Relaxed structures: N2S3Cl2

In a sheet of N2S3Cl2, one S atom in 15 (site 3 of 3) was replaced by As, Br or Bi. All runs used one cell of 35 atoms, in which the atoms and the in-plane lattice relaxed.

A sheet of N2S3Cl2, relaxed in r2SCAN:
35
Lattice="11.2217 4.6325 0 -9.8234 10.7461 0 0 0 15.7965" pbc="T T F"
Cl 4.712 2.263 6.54
Cl -1.741 2.559 6.54
Cl 3.027 7.488 6.54
Cl -3.426 7.784 6.54
Cl 1.342 12.713 6.54
N 2.069 3.776 6.777
N 6.838 8.704 6.777
N 0.384 9 6.777
N -6.069 9.297 6.777
N -1.301 14.225 6.777
S 3.591 4.128 6.858
S -2.862 4.424 6.858
S 1.906 9.353 6.858
S -4.547 9.649 6.858
S 0.221 14.578 6.858
Cl 6.175 5.394 7.894
Cl -0.279 5.69 7.894
Cl 4.49 10.619 7.894
Cl -1.964 10.915 7.894
Cl -8.417 11.211 7.894
S 1.246 3.468 8.142
S 6.015 8.397 8.142
S -0.439 8.693 8.142
S -6.892 8.989 8.142
S -2.124 13.918 8.142
S 3.709 4.395 8.987
S -2.744 4.691 8.987
S 2.024 9.62 8.987
S -4.429 9.916 8.987
S 0.339 14.844 8.987
N 2.244 3.761 9.29
N 7.012 8.69 9.29
N 0.558 8.986 9.29
N -5.895 9.282 9.29
N -1.127 14.211 9.29

A sheet of N2S3Cl2, relaxed in PBEsol:
35
Lattice="11.0913 4.4609 0 -9.768 10.4905 0 0 0 15.7965" pbc="T T F"
Cl 4.694 2.173 6.527
Cl -1.696 2.487 6.527
Cl 3.005 7.262 6.527
Cl -3.385 7.575 6.527
Cl 1.316 12.35 6.527
N 2.03 3.655 6.773
N 6.731 8.429 6.773
N 0.341 8.743 6.773
N -6.049 9.057 6.773
N -1.348 13.831 6.773
S 3.555 4.027 6.86
S -2.836 4.341 6.86
S 1.866 9.115 6.86
S -4.524 9.429 6.86
S 0.177 14.204 6.86
Cl 6.032 5.242 7.912
Cl -0.358 5.556 7.912
Cl 4.343 10.331 7.912
Cl -2.047 10.644 7.912
Cl -8.437 10.958 7.912
S 1.209 3.322 8.14
S 5.91 8.097 8.14
S -0.48 8.411 8.14
S -6.87 8.725 8.14
S -2.169 13.499 8.14
S 3.677 4.279 8.987
S -2.713 4.592 8.987
S 1.988 9.367 8.987
S -4.402 9.681 8.987
S 0.299 14.455 8.987
N 2.204 3.647 9.291
N 6.905 8.421 9.291
N 0.515 8.735 9.291
N -5.875 9.049 9.291
N -1.174 13.823 9.291

A sheet of N2S3Cl2, relaxed in r2SCAN+D4:
35
Lattice="11.1035 4.526 0 -9.7812 10.6476 0 0 0 15.7965" pbc="T T F"
Cl 4.676 2.193 6.549
Cl -1.721 2.512 6.549
Cl 2.985 7.358 6.549
Cl -3.413 7.677 6.549
Cl 1.293 12.522 6.549
N 2.021 3.696 6.784
N 6.727 8.541 6.784
N 0.329 8.86 6.784
N -6.069 9.179 6.784
N -1.363 14.024 6.784
S 3.539 4.057 6.854
S -2.858 4.376 6.854
S 1.848 9.222 6.854
S -4.55 9.541 6.854
S 0.156 14.386 6.854
Cl 6.11 5.334 7.868
Cl -0.288 5.653 7.868
Cl 4.418 10.499 7.868
Cl -1.98 10.818 7.868
Cl -8.377 11.137 7.868
S 1.206 3.398 8.156
S 5.912 8.243 8.156
S -0.486 8.562 8.156
S -6.883 8.881 8.156
S -2.177 13.726 8.156
S 3.67 4.34 8.981
S -2.728 4.659 8.981
S 1.978 9.504 8.981
S -4.42 9.823 8.981
S 0.286 14.668 8.981
N 2.202 3.715 9.296
N 6.908 8.56 9.296
N 0.51 8.879 9.296
N -5.887 9.198 9.296
N -1.181 14.044 9.296

A sheet of N2S3Cl2, relaxed in HSE06:
35
Lattice="11.6366 5.6229 0 -9.2382 10.7461 0 0 0 15.7965" pbc="T T F"
Cl -1.537 2.752 6.44
Cl 4.966 2.852 6.44
Cl -2.905 8.175 6.44
Cl 3.598 8.275 6.44
Cl 2.23 13.698 6.44
N 2.362 4.273 6.769
N 8.865 4.373 6.769
N -5.508 9.596 6.769
N 0.994 9.696 6.769
N 7.497 9.796 6.769
S -2.627 4.538 6.908
S 3.875 4.638 6.908
S -3.995 9.961 6.908
S 2.507 10.061 6.908
S 1.139 15.484 6.908
Cl 0.025 5.818 8.011
Cl 6.527 5.918 8.011
Cl -7.846 11.141 8.011
Cl -1.343 11.241 8.011
Cl 5.159 11.341 8.011
S 1.529 3.859 8.092
S 8.031 3.959 8.092
S -6.342 9.182 8.092
S 0.161 9.282 8.092
S 6.663 9.382 8.092
S -2.553 4.66 9.015
S 3.95 4.759 9.015
S -3.921 10.083 9.015
S 2.582 10.182 9.015
S 1.214 15.606 9.015
N 2.53 3.999 9.254
N -5.34 9.322 9.254
N 1.162 9.422 9.254
N 7.664 9.522 9.254
N -0.206 14.845 9.254

A sheet of N2S3Cl2, relaxed in HISS:
35
Lattice="11.3394 4.77 0 -9.7584 10.658 0 0 0 15.7965" pbc="T T F"
Cl 4.714 2.426 6.518
Cl -1.773 2.649 6.518
Cl 3.079 7.643 6.518
Cl -3.409 7.866 6.518
Cl 1.443 12.86 6.518
N 2.16 3.833 6.792
N 7.012 8.827 6.792
N 0.524 9.05 6.792
N -5.963 9.274 6.792
N -1.111 14.268 6.792
S 3.671 4.199 6.906
S -2.816 4.422 6.906
S 2.036 9.416 6.906
S -4.452 9.64 6.906
S 0.4 14.633 6.906
Cl 6.252 5.427 7.928
Cl -0.236 5.65 7.928
Cl 4.616 10.644 7.928
Cl -1.871 10.867 7.928
Cl -8.359 11.091 7.928
S 1.344 3.483 8.107
S 6.196 8.476 8.107
S -0.291 8.7 8.107
S -6.779 8.923 8.107
S -1.927 13.917 8.107
S 3.752 4.407 8.984
S -2.736 4.63 8.984
S 2.116 9.624 8.984
S -4.371 9.847 8.984
S 0.481 14.841 8.984
N 2.301 3.74 9.256
N 7.153 8.733 9.256
N 0.665 8.957 9.256
N -5.822 9.181 9.256
N -0.97 14.174 9.256

As substituting for S (site 3 of 3) in a sheet of N2S3Cl2, 1 in 15, spin-polarized, relaxed in r2SCAN:
35
Lattice="11.3244 4.4052 0 -10.1696 10.7908 0 0 0 15.7965" pbc="T T F"
Cl -1.929 2.519 6.341
Cl -3.749 7.736 6.405
N 0.365 8.889 6.507
Cl 1.188 12.64 6.534
N 1.948 3.598 6.672
S 3.344 4.313 6.732
S -3.042 4.356 6.711
Cl 3.036 6.454 6.681
N 6.754 8.427 6.683
S 1.867 9.449 6.729
N -1.419 14.165 6.719
N -6.356 9.307 6.764
S -4.824 9.619 6.781
S 0.107 14.514 6.852
Cl -0.314 5.505 7.679
Cl -2.185 10.871 7.7
S -0.556 8.624 7.754
Cl 6.273 5.309 7.86
Cl 4.348 10.436 7.865
Cl -8.67 11.284 7.985
S -2.273 13.811 8.047
S 1.091 3.457 8.085
S 5.986 8.072 8.069
S -7.125 8.992 8.162
S -2.861 4.609 8.848
S 1.828 9.478 8.865
S -4.609 9.868 8.905
N 0.318 8.894 9.032
S 0.16 14.727 8.993
As 3.687 4.447 9.135
N 6.985 8.444 9.19
N -1.329 14.115 9.235
N 1.971 3.799 9.275
N -6.076 9.278 9.265
Cl 4.647 2.486 9.385

As substituting for S (site 3 of 3) in a sheet of N2S3Cl2, 1 in 15, spin-polarized, relaxed in PBEsol:
35
Lattice="11.2285 4.2326 0 -10.1223 10.4678 0 0 0 15.7965" pbc="T T F"
Cl -1.877 2.414 6.323
Cl -3.72 7.455 6.399
N 0.344 8.59 6.542
Cl 1.168 12.148 6.566
N 1.9 3.464 6.651
S 3.296 4.193 6.705
S -2.982 4.262 6.697
N 6.711 8.156 6.667
N -6.338 9.018 6.739
N -1.458 13.672 6.725
Cl 2.963 6.362 6.754
S 1.848 9.136 6.779
S -4.798 9.329 6.767
S 0.069 14.041 6.857
Cl -0.396 5.382 7.667
Cl -2.263 10.497 7.718
Cl 6.173 5.097 7.804
S -0.584 8.294 7.789
Cl 4.238 10.09 7.906
Cl -8.706 10.99 7.979
S 1.075 3.28 8.087
S 5.949 7.793 8.06
S -7.113 8.686 8.137
S -2.316 13.34 8.063
S -2.782 4.508 8.826
S 1.796 9.178 8.911
S -4.591 9.583 8.891
S 0.128 14.283 8.99
As 3.691 4.321 9.085
N 0.281 8.595 9.075
N 6.96 8.171 9.179
N -6.07 9.007 9.247
N -1.365 13.672 9.248
N 1.966 3.669 9.265
Cl 4.634 2.339 9.351

As substituting for S (site 3 of 3) in a sheet of N2S3Cl2, 1 in 15, spin-polarized, relaxed in r2SCAN+D4:
35
Lattice="11.1892 4.2815 0 -10.1183 10.668 0 0 0 15.7965" pbc="T T F"
Cl -3.817 7.624 6.299
Cl -1.889 2.492 6.36
N 0.347 8.712 6.422
Cl 1.183 12.481 6.544
S -3.021 4.324 6.722
Cl 2.998 6.337 6.697
N 6.643 8.257 6.695
S 1.83 9.296 6.684
S -4.878 9.499 6.731
N -1.455 13.958 6.685
N 1.913 3.465 6.755
S 3.303 4.187 6.797
N -6.409 9.193 6.803
S 0.056 14.328 6.891
Cl -2.191 10.717 7.495
S -0.606 8.439 7.643
Cl -0.332 5.451 7.679
Cl 6.224 5.226 7.863
Cl 4.263 10.335 7.889
S -2.35 13.54 7.965
Cl 1.452 0.563 8.148
S 5.889 7.889 8.085
S 1.059 3.343 8.174
S -7.087 8.844 8.24
S 1.724 9.347 8.817
S -4.538 9.737 8.843
S -2.834 4.587 8.853
N 0.218 8.747 8.945
S 0.025 14.456 9.036
As 3.646 4.371 9.192
N 6.873 8.304 9.202
N -1.463 13.816 9.201
N -5.992 9.171 9.284
N 1.931 3.745 9.353
Cl 4.617 2.412 9.454

Br substituting for S (site 3 of 3) in a sheet of N2S3Cl2, 1 in 15, spin-polarized, relaxed in r2SCAN:
35
Lattice="11.232 4.7598 0 -9.7009 10.741 0 0 0 15.7965" pbc="T T F"
S 3.284 3.933 6.041
Cl 4.514 2.249 6.255
Cl 1.44 12.823 6.423
N 1.872 3.703 6.633
Cl -3.378 7.761 6.553
Cl 3.18 7.566 6.678
N 0.514 9.027 6.729
Cl -1.681 2.553 6.785
N -6.041 9.25 6.751
S -4.525 9.629 6.793
N -1.206 14.287 6.835
S 2.027 9.412 6.858
S 0.317 14.654 6.864
S -2.808 4.422 7.001
N 6.902 8.823 6.988
Cl -1.947 11.02 7.701
Cl -8.354 11.198 7.823
Cl -0.172 5.746 7.886
Cl 4.511 10.784 7.971
S -0.348 8.727 8.069
S -6.843 9.011 8.146
S 1.361 3.564 8.195
S -1.952 13.878 8.215
Cl 6.432 5.677 8.31
S 6.121 8.596 8.394
S -4.382 10.02 8.898
Br 4.107 4.641 8.963
S 2.051 9.751 8.987
S 0.53 14.797 9
S -2.634 4.838 9.109
N 0.584 9.104 9.246
N 2.397 3.836 9.266
N -5.829 9.37 9.259
N -0.915 14.135 9.334
N 7.135 9.003 9.488

Br substituting for S (site 3 of 3) in a sheet of N2S3Cl2, 1 in 15, spin-polarized, relaxed in PBEsol:
35
Lattice="11.1628 4.5186 0 -9.7617 10.4817 0 0 0 15.7965" pbc="T T F"
Cl 4.409 2.159 6.083
S 3.213 3.881 6.069
Cl 1.391 12.408 6.449
Cl -3.402 7.537 6.525
N 1.778 3.586 6.612
Cl 3.095 7.275 6.63
Cl -1.707 2.47 6.745
N 0.425 8.743 6.74
N -6.071 9.015 6.751
S -4.546 9.396 6.809
S 1.947 9.123 6.871
N -1.262 13.871 6.853
S 0.267 14.243 6.895
S -2.828 4.339 6.999
N 6.805 8.494 6.96
Cl -2.06 10.671 7.785
Cl -0.303 5.567 7.945
Cl -8.426 10.95 7.878
Cl 4.37 10.398 7.998
S -0.433 8.416 8.084
S -6.88 8.74 8.138
S 1.279 3.379 8.172
S -2.02 13.47 8.236
Cl 6.335 5.406 8.272
S 6.014 8.227 8.358
Br 4.044 4.422 8.929
S -4.408 9.741 8.92
S 1.992 9.418 8.999
S 0.476 14.394 9.024
S -2.667 4.706 9.111
N 2.321 3.655 9.248
N 0.514 8.783 9.262
N -5.871 9.106 9.265
N -0.98 13.737 9.362
N 7.021 8.631 9.472

Br substituting for S (site 3 of 3) in a sheet of N2S3Cl2, 1 in 15, spin-polarized, relaxed in r2SCAN+D4:
35
Lattice="11.0684 4.5814 0 -9.6919 10.6508 0 0 0 15.7965" pbc="T T F"
S 3.287 3.887 6.131
Cl 4.526 2.205 6.306
Cl 1.321 12.635 6.34
Cl -3.477 7.623 6.419
N 1.872 3.62 6.707
N 0.416 8.793 6.675
N -6.137 9.117 6.706
S -4.621 9.492 6.684
Cl 3.111 7.369 6.753
S 1.917 9.205 6.837
N -1.341 14.072 6.815
Cl -1.666 2.542 6.872
S 0.179 14.441 6.853
S -2.82 4.4 7.059
N 6.733 8.602 7.057
Cl -2.033 10.896 7.461
Cl -0.197 5.726 7.926
Cl -8.342 11.153 7.853
S -0.477 8.514 8.001
Cl 4.355 10.603 7.978
S -6.881 8.891 8.134
S -2.068 13.571 8.176
S 1.354 3.447 8.258
Cl 6.388 5.567 8.442
S 5.962 8.39 8.471
S -4.391 9.901 8.777
S 1.874 9.618 8.95
S 0.406 14.488 8.992
Br 4.089 4.534 9.066
S -2.644 4.861 9.157
N 0.396 8.985 9.186
N -5.83 9.272 9.202
N 2.36 3.747 9.347
N -1.036 13.809 9.303
N 6.962 8.856 9.552
